Relaxed structures: Ga2O3

In Ga2O3, one Ga atom in 16 (6-fold site) was replaced by P, Fe or Se. All runs used one cell of 40 atoms, in which the atoms and the lattice relaxed.

Ga2O3 (C2/m), relaxed in HSE12:
{"group": "C2/m", "cell": {"a": 12.239, "b": 3.033, "c": 5.793, "beta": 103.84}, "sites": [["Ga", "4i", 0.0901, 0, 0.2942], ["Ga", "4i", 0.1587, 0.5, 0.8146], ["O", "4i", 0.0038, 0.5, 0.2429], ["O", "4i", 0.1628, 0, 0.6091], ["O", "4i", 0.1737, 0, 0.0645]]}

P substituting for Ga (6-fold site) in Ga2O3 (C2/m), 1 in 16, relaxed in r2SCAN:
40
Lattice="-4.8503 1.5238 -5.728 -6.1985 -4.5782 -0.0656 -1.3446 6.1017 5.6629" pbc="T T T"
Ga -7.065 0.04 -4.824
Ga -4.198 1.532 -4.088
O -7.395 1.499 -3.574
O -7.245 -1.734 -3.495
O -9.943 -0.044 -2.336
O -3.725 1.539 -2.3
Ga -6.94 1.502 -1.786
Ga -6.919 4.608 -1.797
Ga -6.86 -1.534 -1.656
O -5.9 0.001 -1.462
O -5.848 -3.026 -1.387
O -6.009 3.047 -1.38
Ga -3.989 0.017 -1.119
Ga -10.151 1.533 -1.122
Ga -4.051 3.042 -1.119
O -8.308 1.191 -0.616
O -8.283 4.889 -0.612
O -8.296 -1.595 -0.489
O -2.076 0.077 -0.415
O -10.526 3.031 0.141
O -4.164 1.535 0.31
O -4.138 -1.511 0.377
O -4.161 4.547 0.361
Ga -8.395 -0.053 0.829
Ga -2.249 1.533 1.011
O -6.546 -3.039 1.323
O -6.498 0.01 1.297
P -8.195 3.035 1.258
O -6.533 6.084 1.3
O -6.481 3.03 1.535
Ga -5.529 -1.535 1.622
Ga -5.435 1.468 1.665
Ga -5.478 4.619 1.653
O -2.543 3.089 2.147
O -8.585 1.724 2.188
O -4.895 1.509 3.405
O -5.025 4.62 3.406
Ga -8.158 1.543 4.035
O -7.216 -0.005 4.146
Ga -5.266 3.024 4.618

P substituting for Ga (6-fold site) in Ga2O3 (C2/m), 1 in 16, relaxed in PBEsol:
40
Lattice="-4.8577 1.5265 -5.7267 -6.2084 -4.587 -0.0655 -1.3467 6.1131 5.6618" pbc="T T T"
Ga -7.076 0.035 -4.813
Ga -4.204 1.534 -4.084
O -7.417 1.502 -3.572
O -7.273 -1.732 -3.507
O -9.939 -0.039 -2.331
O -3.716 1.539 -2.295
Ga -6.945 1.504 -1.785
Ga -6.925 4.617 -1.795
Ga -6.873 -1.54 -1.665
O -5.909 -0.002 -1.464
O -5.86 -3.036 -1.387
O -6.012 3.054 -1.382
Ga -3.995 0.014 -1.116
Ga -10.167 1.535 -1.121
Ga -4.052 3.048 -1.119
O -8.313 1.224 -0.594
O -8.29 4.87 -0.592
O -8.31 -1.592 -0.485
O -2.082 0.071 -0.411
O -10.513 3.039 0.16
O -4.17 1.537 0.309
O -4.144 -1.518 0.37
O -4.165 4.562 0.355
Ga -8.409 -0.047 0.84
Ga -2.254 1.536 1.013
P -8.236 3.042 1.222
O -6.556 -3.044 1.327
O -6.508 0.01 1.3
O -6.541 6.095 1.303
O -6.501 3.036 1.514
Ga -5.537 -1.537 1.623
Ga -5.45 1.477 1.666
Ga -5.491 4.62 1.651
O -2.559 3.095 2.148
O -8.616 1.721 2.172
O -4.897 1.514 3.409
O -5.02 4.62 3.408
Ga -8.181 1.547 4.021
O -7.227 -0.001 4.148
Ga -5.276 3.032 4.615

P substituting for Ga (6-fold site) in Ga2O3 (C2/m), 1 in 16, relaxed in HSE12:
40
Lattice="-4.8439 1.5213 -5.7147 -6.1886 -4.5715 -0.0672 -1.3411 6.093 5.6487" pbc="T T T"
Ga -7.05 0.047 -4.827
Ga -4.197 1.53 -4.082
O -7.364 1.497 -3.571
O -7.212 -1.742 -3.483
O -9.951 -0.045 -2.329
O -3.742 1.537 -2.293
Ga -6.931 1.498 -1.783
Ga -6.907 4.603 -1.794
Ga -6.841 -1.536 -1.653
O -5.897 0.001 -1.454
O -5.837 -3.022 -1.375
O -6.009 3.042 -1.377
Ga -3.987 0.019 -1.116
Ga -10.139 1.533 -1.118
Ga -4.052 3.037 -1.116
O -8.302 1.177 -0.627
O -8.276 4.893 -0.624
O -8.281 -1.596 -0.498
O -2.072 0.08 -0.422
O -10.514 3.024 0.138
O -4.155 1.533 0.314
O -4.128 -1.504 0.384
O -4.153 4.534 0.367
Ga -8.378 -0.061 0.811
Ga -2.241 1.531 1.005
O -6.53 -3.033 1.313
O -6.485 0.01 1.29
P -8.164 3.031 1.262
O -6.52 6.074 1.293
O -6.467 3.027 1.536
Ga -5.522 -1.532 1.617
Ga -5.47 4.614 1.649
Ga -5.43 1.465 1.657
O -2.518 3.085 2.136
O -8.552 1.734 2.186
O -4.903 1.505 3.393
O -5.035 4.616 3.401
Ga -8.137 1.544 4.024
O -7.21 -0.004 4.14
Ga -5.256 3.015 4.61

P substituting for Ga (6-fold site) in Ga2O3 (C2/m), 1 in 16, relaxed in HSE06:
40
Lattice="-4.8591 1.5256 -5.732 -6.2082 -4.5853 -0.0674 -1.3447 6.1106 5.6653" pbc="T T T"
Ga -7.071 0.047 -4.842
Ga -4.21 1.534 -4.094
O -7.388 1.502 -3.583
O -7.236 -1.747 -3.494
O -9.98 -0.046 -2.335
O -3.75 1.541 -2.3
Ga -6.953 1.502 -1.789
Ga -6.929 4.617 -1.801
Ga -6.862 -1.541 -1.658
O -5.917 0.001 -1.459
O -5.857 -3.031 -1.378
O -6.028 3.051 -1.384
Ga -4.001 0.018 -1.12
Ga -10.171 1.537 -1.121
Ga -4.065 3.045 -1.121
O -8.327 1.184 -0.627
O -8.301 4.903 -0.624
O -8.307 -1.601 -0.499
O -2.079 0.08 -0.422
O -10.545 3.032 0.139
O -4.169 1.538 0.314
O -4.141 -1.51 0.385
O -4.166 4.549 0.367
Ga -8.403 -0.062 0.812
Ga -2.248 1.535 1.009
O -6.55 -3.042 1.319
O -6.504 0.009 1.293
P -8.192 3.04 1.265
O -6.539 6.092 1.297
O -6.487 3.035 1.536
Ga -5.538 -1.537 1.622
Ga -5.447 1.469 1.662
Ga -5.487 4.626 1.654
O -2.527 3.094 2.142
O -8.579 1.738 2.192
O -4.917 1.509 3.404
O -5.049 4.629 3.411
Ga -8.163 1.549 4.035
O -1.026 4.582 4.219
Ga -5.273 3.024 4.624

Fe substituting for Ga (6-fold site) in Ga2O3 (C2/m), 1 in 16, spin-polarized, relaxed in r2SCAN:
40
Lattice="-4.7518 1.5217 -5.6506 -6.1406 -4.5649 -0.0052 -1.3889 6.0865 5.6453" pbc="T T T"
Ga -6.96 0.008 -4.616
Ga -4.063 1.522 -3.993
O -7.316 -1.496 -3.428
O -7.305 1.525 -3.45
O -9.735 -0.005 -2.218
O -3.589 1.524 -2.218
Ga -6.836 -1.513 -1.655
Ga -6.845 1.52 -1.673
Ga -6.845 4.567 -1.673
O -5.848 -3.042 -1.395
O -5.843 0.005 -1.376
O -5.856 3.043 -1.375
O -5.841 6.081 -1.381
Ga -3.933 0.003 -1.054
Ga -10.071 1.52 -1.055
Ga -3.94 3.043 -1.056
O -8.184 -1.526 -0.367
O -2.041 0.005 -0.361
O -8.186 1.49 -0.38
O -8.188 4.596 -0.381
O -4.095 1.52 0.349
O -10.269 3.044 0.333
O -4.102 -1.519 0.358
O -4.096 4.564 0.355
Ga -8.342 -0.008 1.029
Ga -2.207 1.523 1.044
Fe -8.343 3.043 1.08
O -6.437 -3.04 1.363
O -6.431 0.004 1.372
O -6.407 3.041 1.381
O -6.438 6.081 1.372
Ga -5.442 -1.521 1.659
Ga -5.421 1.516 1.662
Ga -5.425 4.57 1.661
O -8.705 1.495 2.218
O -2.555 3.041 2.201
O -4.963 1.519 3.436
O -4.979 4.57 3.438
Ga -8.222 1.514 3.991
Ga -5.322 3.042 4.595

Fe substituting for Ga (6-fold site) in Ga2O3 (C2/m), 1 in 16, spin-polarized, relaxed in PBEsol:
40
Lattice="-4.7651 1.5254 -5.6572 -6.1517 -4.5759 -0.0103 -1.3867 6.1012 5.6469" pbc="T T T"
Ga -6.976 0.007 -4.627
Ga -4.075 1.525 -3.999
O -7.333 1.528 -3.46
O -7.338 -1.505 -3.439
O -9.742 -0.005 -2.225
O -3.585 1.527 -2.223
Ga -6.847 -1.517 -1.661
Ga -6.861 1.524 -1.681
Ga -6.86 4.578 -1.68
O -5.857 -3.049 -1.402
O -5.855 0.006 -1.383
O -5.868 3.05 -1.382
O -5.851 6.095 -1.388
Ga -3.94 0.003 -1.06
Ga -10.086 1.526 -1.063
Ga -3.948 3.05 -1.062
O -8.2 -1.531 -0.371
O -2.045 0.006 -0.36
O -8.203 1.494 -0.382
O -8.204 4.607 -0.383
O -4.103 1.524 0.341
O -10.284 3.051 0.322
O -4.103 4.574 0.349
O -4.11 -1.523 0.351
Ga -8.357 -0.008 1.019
Ga -2.212 1.527 1.044
Fe -8.36 3.05 1.091
O -6.448 -3.047 1.359
O -6.443 0.005 1.368
O -6.427 3.048 1.375
O -6.45 6.094 1.368
Ga -5.453 -1.524 1.658
Ga -5.432 1.521 1.659
Ga -5.437 4.579 1.659
O -8.725 1.503 2.209
O -2.568 3.05 2.198
O -4.956 1.524 3.434
O -4.975 4.58 3.436
Ga -8.23 1.517 3.987
Ga -5.323 3.048 4.595

Fe substituting for Ga (6-fold site) in Ga2O3 (C2/m), 1 in 16, spin-polarized, relaxed in HSE12:
40
Lattice="-4.7444 1.5188 -5.6347 -6.1314 -4.5561 -0.0048 -1.3872 6.075 5.6299" pbc="T T T"
Ga -6.949 0.007 -4.599
Ga -4.06 1.519 -3.982
O -7.287 -1.496 -3.421
O -7.278 1.523 -3.438
O -9.736 -0.004 -2.21
O -3.601 1.521 -2.209
Ga -6.824 -1.511 -1.651
Ga -6.828 1.517 -1.665
Ga -6.829 4.558 -1.666
O -5.843 -3.036 -1.382
O -5.837 0.004 -1.367
O -5.847 3.037 -1.368
O -5.837 6.07 -1.371
Ga -10.06 1.516 -1.053
Ga -3.933 3.037 -1.05
Ga -3.928 0.003 -1.049
O -8.174 -1.521 -0.371
O -2.04 0.004 -0.365
O -8.175 1.493 -0.383
O -8.177 4.581 -0.384
O -10.248 3.038 0.342
O -4.093 -1.517 0.362
O -4.086 1.517 0.356
O -4.087 4.556 0.36
Ga -8.33 -0.008 1.031
Ga -2.202 1.52 1.04
Fe -8.329 3.037 1.058
O -6.425 -3.034 1.358
O -6.419 0.003 1.364
O -6.395 3.036 1.372
O -6.425 6.07 1.364
Ga -5.437 -1.519 1.651
Ga -5.419 1.513 1.655
Ga -5.422 4.562 1.655
O -8.674 1.495 2.209
O -2.535 3.035 2.196
O -4.976 1.516 3.429
O -4.987 4.561 3.429
Ga -8.209 1.512 3.98
Ga -5.318 3.038 4.581

Fe substituting for Ga (6-fold site) in Ga2O3 (C2/m), 1 in 16, spin-polarized, relaxed in HSE06:
40
Lattice="-4.7606 1.523 -5.6512 -6.1509 -4.5688 -0.006 -1.3905 6.0919 5.6452" pbc="T T T"
Ga -6.971 0.007 -4.614
Ga -4.074 1.523 -3.994
O -7.302 1.526 -3.45
O -7.311 -1.501 -3.432
O -9.767 -0.004 -2.218
O -3.612 1.525 -2.216
Ga -6.845 -1.516 -1.657
Ga -6.851 1.521 -1.672
Ga -6.852 4.571 -1.672
O -5.862 -3.044 -1.388
O -5.856 0.004 -1.373
O -5.867 3.046 -1.373
O -5.856 6.087 -1.377
Ga -3.941 0.003 -1.053
Ga -10.092 1.521 -1.057
Ga -3.947 3.045 -1.054
O -8.2 -1.526 -0.374
O -2.047 0.004 -0.366
O -8.202 1.496 -0.386
O -8.204 4.595 -0.386
O -10.28 3.047 0.341
O -4.106 -1.521 0.363
O -4.099 1.521 0.356
O -4.1 4.568 0.36
Ga -8.355 -0.008 1.031
Ga -2.209 1.524 1.043
Fe -8.355 3.046 1.064
O -6.445 -3.043 1.36
O -6.439 0.003 1.367
O -6.416 3.045 1.375
O -6.445 6.087 1.367
Ga -5.455 -1.523 1.656
Ga -5.437 1.518 1.659
Ga -5.44 4.574 1.659
O -8.701 1.5 2.213
O -2.543 3.044 2.201
O -4.99 1.52 3.437
O -5.002 4.574 3.438
Ga -8.233 1.516 3.989
Ga -5.334 3.046 4.593

Se substituting for Ga (6-fold site) in Ga2O3 (C2/m), 1 in 16, relaxed in r2SCAN:
40
Lattice="-4.8016 1.5394 -5.7153 -6.1913 -4.6115 -0.0151 -1.3906 6.1476 5.6964" pbc="T T T"
Ga -7.015 0.078 -4.778
Ga -4.174 1.541 -4.001
O -7.363 -1.653 -3.473
O -7.358 1.525 -3.524
O -9.885 -0.056 -2.282
O -3.698 1.551 -2.229
Ga -6.913 1.517 -1.732
Ga -6.888 4.644 -1.738
Ga -6.86 -1.562 -1.626
O -5.838 -3.071 -1.368
O -5.906 -0.015 -1.439
O -5.982 3.073 -1.345
Ga -3.989 0.025 -1.071
Ga -10.134 1.478 -1.121
Ga -4.035 3.062 -1.069
O -8.28 1.304 -0.485
O -8.267 4.841 -0.492
O -8.266 -1.586 -0.41
O -2.06 0.057 -0.393
O -4.137 4.599 0.345
O -4.135 -1.518 0.355
O -4.141 1.532 0.357
O -10.317 3.061 0.444
Ga -8.38 -0.078 0.918
Ga -2.245 1.543 1.048
Se -8.447 3.067 1.143
O -6.513 6.138 1.347
O -6.513 -3.07 1.355
O -6.489 0.014 1.382
Ga -5.503 -1.543 1.643
O -6.395 3.061 1.574
Ga -5.425 1.501 1.722
Ga -5.456 4.642 1.663
O -8.745 1.648 2.23
O -2.557 3.1 2.192
O -5.009 4.688 3.443
O -4.964 1.517 3.523
Ga -8.228 1.556 4.08
O -1.063 4.629 4.282
Ga -5.3 3.135 4.568

Se substituting for Ga (6-fold site) in Ga2O3 (C2/m), 1 in 16, relaxed in PBEsol:
40
Lattice="-4.8161 1.5388 -5.717 -6.2035 -4.6147 -0.0219 -1.3877 6.1529 5.6943" pbc="T T T"
Ga -7.036 0.064 -4.759
Ga -4.174 1.543 -4.012
O -7.379 -1.63 -3.486
O -7.393 1.526 -3.524
O -9.881 -0.043 -2.281
O -3.683 1.548 -2.237
Ga -6.919 1.52 -1.737
Ga -6.903 4.64 -1.742
Ga -6.881 -1.56 -1.641
O -5.863 -3.075 -1.383
O -5.916 -0.014 -1.442
O -5.982 3.076 -1.35
Ga -3.993 0.018 -1.075
Ga -10.165 1.493 -1.12
Ga -4.031 3.066 -1.077
O -8.29 1.349 -0.467
O -8.278 4.8 -0.47
O -8.284 -1.576 -0.411
O -2.068 0.044 -0.386
O -4.142 -1.528 0.349
O -4.148 1.535 0.347
O -4.143 4.61 0.342
O -10.352 3.07 0.387
Ga -8.403 -0.065 0.932
Ga -2.247 1.544 1.046
Se -8.431 3.071 1.104
O -6.521 6.144 1.347
O -6.525 -3.071 1.354
O -6.502 0.012 1.374
O -6.426 3.065 1.538
Ga -5.513 -1.543 1.644
Ga -5.437 1.5 1.71
Ga -5.463 4.648 1.667
O -8.763 1.625 2.213
O -2.578 3.099 2.193
O -5.003 4.67 3.447
O -4.968 1.524 3.507
Ga -8.252 1.555 4.059
O -1.07 4.63 4.279
Ga -5.322 3.12 4.585

Se substituting for Ga (6-fold site) in Ga2O3 (C2/m), 1 in 16, relaxed in HSE06:
40
Lattice="-4.7958 1.5524 -5.7289 -6.1972 -4.6297 0.0017 -1.4017 6.1643 5.7112" pbc="T T T"
Ga -7.004 0.1 -4.822
Ga -4.211 1.543 -3.965
O -7.325 1.529 -3.532
O -7.388 -1.696 -3.447
O -9.905 -0.077 -2.291
O -3.735 1.561 -2.205
Ga -6.923 1.525 -1.723
Ga -6.891 4.668 -1.737
Ga -6.858 -1.573 -1.612
O -5.923 -0.015 -1.432
O -5.82 -3.075 -1.345
O -5.995 3.09 -1.35
Ga -10.127 1.447 -1.151
Ga -4.001 0.038 -1.056
Ga -4.049 3.075 -1.058
O -8.298 1.298 -0.486
O -8.291 4.872 -0.51
O -8.268 -1.6 -0.4
O -2.049 0.065 -0.4
O -4.131 4.615 0.333
O -4.131 -1.513 0.352
O -4.136 1.53 0.378
O -10.29 3.036 0.598
Ga -8.372 -0.091 0.91
Ga -2.245 1.548 1.06
Se -8.561 3.072 1.192
O -6.523 6.152 1.344
O -6.509 -3.09 1.36
O -6.487 0.011 1.399
Ga -5.505 -1.556 1.639
O -6.361 3.072 1.597
Ga -5.464 4.648 1.644
Ga -5.437 1.515 1.736
O -2.54 3.116 2.194
O -8.753 1.68 2.274
O -5.024 4.749 3.432
O -4.995 1.513 3.563
Ga -8.219 1.564 4.118
O -1.065 4.643 4.304
Ga -5.29 3.195 4.503
